Relaxed structures: CrSb

The outermost plane of Sb on both faces of a (10-10) film of CrSb was replaced by P, Ge or As. The film has 12 atoms in its cell. They relaxed, at the in-plane lattice that an earlier step gave it.

A (10-10) film of CrSb, about 10 Å thick, spin-polarized, relaxed in PBE (VASP):
12
Lattice="4.0215 0 0 0 5.8817 0 0 0 22.2871" pbc="T T F"
Sb 0 4.411 6.509
Cr 2.011 2.995 7.712
Cr 2.011 5.828 7.712
Sb 0 1.47 8.797
Sb 2.011 4.411 10.03
Cr 0 0 11.144
Cr 0 2.941 11.144
Sb 2.011 1.47 12.257
Sb 0 4.411 13.49
Cr 2.011 0.054 14.575
Cr 2.011 2.887 14.575
Sb 0 1.47 15.778

A (10-10) film of CrSb, about 10 Å thick, with P for the outermost Sb, spin-polarized, relaxed in PBE (VASP):
12
Lattice="4.0215 0 0 0 5.8817 0 0 0 22.2912" pbc="T T F"
P 0 4.411 7.078
Cr 2.011 3.066 7.671
Cr 2.011 5.757 7.671
Sb 0 1.47 8.761
Sb 2.011 4.411 10.062
Cr 0 0 11.146
Cr 0 2.941 11.146
Sb 2.011 1.47 12.229
Sb 0 4.411 13.531
Cr 2.011 0.125 14.62
Cr 2.011 2.816 14.62
P 0 1.47 15.213

A (10-10) film of CrSb, about 10 Å thick, with Ge for the outermost Sb, spin-polarized, relaxed in PBE (VASP):
12
Lattice="4.0215 0 0 0 5.8817 0 0 0 22.2912" pbc="T T F"
Ge 0 4.411 7.103
Cr 2.011 3.019 7.754
Cr 2.011 5.804 7.754
Sb 0 1.47 8.753
Sb 2.011 4.411 10.07
Cr 0 0 11.146
Cr 0 2.941 11.146
Sb 2.011 1.47 12.221
Sb 0 4.411 13.538
Cr 2.011 0.078 14.537
Cr 2.011 2.863 14.537
Ge 0 1.47 15.189

A (10-10) film of CrSb, about 10 Å thick, with As for the outermost Sb, spin-polarized, relaxed in PBE (VASP):
12
Lattice="4.0215 0 0 0 5.8817 0 0 0 22.2912" pbc="T T F"
As 0 4.411 6.865
Cr 2.011 3.034 7.686
Cr 2.011 5.789 7.686
Sb 0 1.47 8.779
Sb 2.011 4.411 10.047
Cr 0 0 11.146
Cr 0 2.941 11.146
Sb 2.011 1.47 12.244
Sb 0 4.411 13.512
Cr 2.011 0.093 14.605
Cr 2.011 2.848 14.605
As 0 1.47 15.426
